FePtCuNi2 (Pm)

This crystal was built from FePtNi3 (R3m; itself made from Ni by substitution) by replacing 33.3% of the Ni by Cu in an ordered pattern.

Structure relaxed by PBEsol in the program VASP. Also run on that structure: r2SCAN (VASP). Relaxed separately: the machine-learned potential MACE-MPA-0.

Computing times, on virtual CPUs of a shared AMD EPYC server
Method | k-points | One run
PBEsol (VASP) | 11×7×3 | not given
r2SCAN (VASP) | 11×7×3 | not given
MACE-MPA-0 | n/a | under 1 s on 1 CPU
PBEsol+DMFT (w2dynamics) | 14×8×4 | 38 min on 16 CPUs
One run is the wall time to compute the 10-atom cell from scratch, at fixed geometry with those k-points, plus any analysis of its bands, orbitals and charges, which differs between methods. DMFT's k-points and times are for primitive cells, which can have fewer atoms, and one run covers its bands and all the iterations of its loop.

The density of states is a broadened average over interpolated bands, and can be 20% or more from the value at the Fermi level itself. The spins were started parallel, and another order may lie lower.

Monoclinic, Pm (No. 6), with a = 4.499 Å, b = 2.595 Å, c = 10.374 Å, β = 98.4°
Fe 1b (0.907, 1/2, 0.2117), 1a (0.403, 0, 0.2117)
Cu 1a (0.802, 0, 0.4075), 1a (0.595, 0, 0.7865)
Ni 1b (0.300, 1/2, 0.4030), 1a (0.199, 0, 0.5969), 1b (0.698, 1/2, 0.5974), 1b (0.095, 1/2, 0.7853)
Pt 1a (0.001, 0, 0.9987), 1b (0.501, 1/2, 0.0013)

At 0 K, MACE-MPA-0 finds no imaginary vibration in a supercell of 80 atoms. In PBEsol it is unstable against its elements.

Property | PBEsol | MACE-MPA-0 | r2SCAN
Formation energy (eV/atom) | 0.038 | 0.021 | n/a
Spin moment per atom (μB) | 0.77 | n/a | 0.90
Volume per atom (Å³) | 11.98 | 12.63 | n/a
Bulk modulus (GPa) | n/a | 177 | n/a
Density of states within 0.4 eV of E_F (states/eV per atom) | 1.17 | n/a | 0.85

It has no band gap in PBEsol, and the states at the Fermi level are mainly Ni d. Dynamical mean-field theory (PBEsol+DMFT in w2dynamics; U = 6.6 eV and J = 0.82 eV on Fe d; U = 8.5 eV and J = 0.93 eV on Ni d) describes the paramagnet at 600 K. Such results depend on U and J. The paramagnet is a bad metal, in which d electrons of Fe scatter too strongly to form quasiparticles, so it has no mass enhancement. It has unscreened d moments of up to 2.4 μB.